Relaxed structures: GdYPt2Bi2

In GdYPt2Bi2, every Bi atom was replaced by Sn, Sb or Pb. Each began in the structure of GdYPt2Bi2, and the atoms and the lattice relaxed within its symmetry.

GdYPt2Sn2 (R3m), held on the lattice of GdYPt2Bi2, spin-polarized, relaxed in PBEsol (VASP):
{"group": "R3m", "cell": {"a": 4.716, "c": 23.069}, "sites": [["Gd", "3a", 0, 0, 0.7503], ["Pt", "3a", 0, 0, 0.3746], ["Pt", "3a", 0, 0, 0.8754], ["Sn", "3a", 0, 0, 0.501], ["Sn", "3a", 0, 0, 0.9991], ["Y", "3a", 0, 0, 0.2496]]}
